Computed properties of Ba2OsCdC6 (Fm-3m)

The starting structure is that of Ba2LiOsO6 (Fm-3m), with Li replaced by Cd and O replaced by C.

How was it computed?
Structure relaxed by PBEsol in the program GPAW. Relaxed separately: the machine-learned potential MACE-MPA-0.

Computing times, on virtual CPUs of a shared server
Method | k-points | One run
PBEsol (GPAW) | 6×6×6 | 1.9 min on 2 CPUs
r2SCAN (VASP) | 6×6×6 | not given
MACE-MPA-0 | n/a | under 1 s on 1 CPU
One run is the wall time to compute the 10-atom cell from scratch, at fixed geometry with those k-points, plus any analysis of its bands, orbitals and charges, which differs between methods.

A machine-learned potential finds that this structure, once disturbed, distorts and gains at least 1030 meV per atom. The density of states is a broadened average over interpolated bands, and can be 20% or more from the value at the Fermi level itself. The formation energy's elemental references include diamond-cubic C.

What does the calculation predict?
Method | Formation energy (eV/atom) | Volume per atom (Å³) | Density of states at E_F (states/eV per atom)
PBEsol | 1.713 | 15.94 | 0.58
MACE-MPA-0 | 1.598 | 16.81 | n/a

It has no band gap in PBEsol, and the states at the Fermi level are mainly C p.

What is known of its stability?
At 0 K, MACE-MPA-0 finds it unstable against strain. In PBEsol it is unstable against its elements.

Where are the atoms?
The crystal is cubic (Fm-3m). Its primitive cell in extended XYZ format, in Å:
10
Lattice="0 4.3033 4.3033 4.3033 0 4.3033 4.3033 4.3033 0" pbc="T T T"
C 4.303 1.975 4.303
C 4.303 4.303 6.631
C 4.303 6.631 4.303
C 4.303 4.303 1.975
C 6.631 4.303 4.303
C 1.975 4.303 4.303
Cd 4.303 4.303 4.303
Ba 6.455 6.455 6.455
Ba 2.152 2.152 2.152
Os 0 0 0